Crystal record: Mg2CrGaO5 (P63/mmc)

The starting structure is that of Zn2InGaO5 (P63/mmc), with In replaced by Cr, and Zn replaced by Mg.

VASP relaxed the atoms and the lattice in PBE+U, with PBE PAW potentials (O, Mg, Cr_pv, Ga_d), a 520 eV cutoff, Gaussian smearing of 0.05 eV, U = 3.7 eV on Cr d and 8×8×1 k-points along the computed cell's own vectors. r2SCAN was run once at that geometry, with no U, from the same starting spins. Its potential for Cr has the 3p shell in the core. The spins are collinear and spin–orbit coupling is left out, so no moment has an orbital part. An atom's moment is the part within a sphere round it, so the atoms' moments needn't add up to the cell's. In a test, such moments on V to Ni lay typically 0.2 to 0.4 μB from measured ordered moments. In a test, a search of spin orders like the one below ended with antiparallel spins for three in four known antiferromagnets, and with parallel ones for seven in eight ferromagnets.

Computing times, on virtual CPUs of a shared Intel Xeon server
Method | k-points | Work | Runs | Total CPU time
PBE+U (VASP) | 8×8×1 | 1 cell of 18 atoms, relaxed | 3 | 12 min
r2SCAN (VASP) | 8×8×1 | 1 cell of 18 atoms, fixed geometry | 1 | 17 min
A total includes any relaxation, mostly from another method's geometry, and further runs for band edges, spin states, other properties or references, whose cells and meshes can differ.

The PBE+U formation energy is against the pure elements, each relaxed by the same method but with no U on Cr. It includes the fitted corrections of Wang et al. (2021) that the Materials Project uses: −0.687 eV for each O and −1.999 eV for each Cr. In a test on known compounds, such values lay typically 0.05 eV per atom from measured enthalpies, and over 0.18 in one case of ten. It doesn't show whether the crystal is stable against other compounds.

The crystal is hexagonal (P63/mmc). Its 18-atom cell in fractional coordinates:
a, b, c = 3.263, 3.263, 22.047 Å; α, β, γ = 90°, 90°, 120°
O 0.3333 0.6667 0.5431
O 0 0 0.6595
O 0.3333 0.6667 0.75
O 0 0 0.8405
O 0.3333 0.6667 0.9569
O 0.6667 0.3333 0.0431
O 0 0 0.1595
O 0.6667 0.3333 0.25
O 0 0 0.3405
O 0.6667 0.3333 0.4569
Mg 0.3333 0.6667 0.6331
Mg 0.3333 0.6667 0.8669
Mg 0.6667 0.3333 0.1331
Mg 0.6667 0.3333 0.3669
Cr 0 0 0.5
Cr 0 0 0
Ga 0 0 0.75
Ga 0 0 0.25

Spin moments in μB, in the same order of atoms:
PBE+U: −0.07 0.00 0.00 0.00 −0.07 −0.07 0.00 0.00 0.00 −0.07 0.00 0.00 0.00 0.00 3.04 3.04 0.00 0.00
r2SCAN: −0.04 0.00 0.00 0.00 −0.04 −0.04 0.00 0.00 0.00 −0.04 0.00 0.00 0.00 0.00 3.00 3.00 0.00 0.00

Property | Method and value
Net spin moment of the 18-atom cell | PBE+U gives 6.00 μB, r2SCAN gives 6.00 μB
Formation energy | PBE+U gives −2.609 eV/atom
Volume | PBE+U gives 11.30 Å³ per atom

In PBE+U the state given has parallel spins, and a gap at the computed k-points. Its spins started with sizes of 4 μB on Cr. The crystal was first relaxed from a start with parallel spins, and one other pattern of signs was then tried at that geometry. The first state is the one given. The other had antiparallel spins that cancel, and lay within 1 meV per atom of Cr of it, above or below. So small a difference leaves the true order open. The relaxation kept the symmetry of the atoms and their starting spins. Any distortions of under 0.02 Å were then averaged out.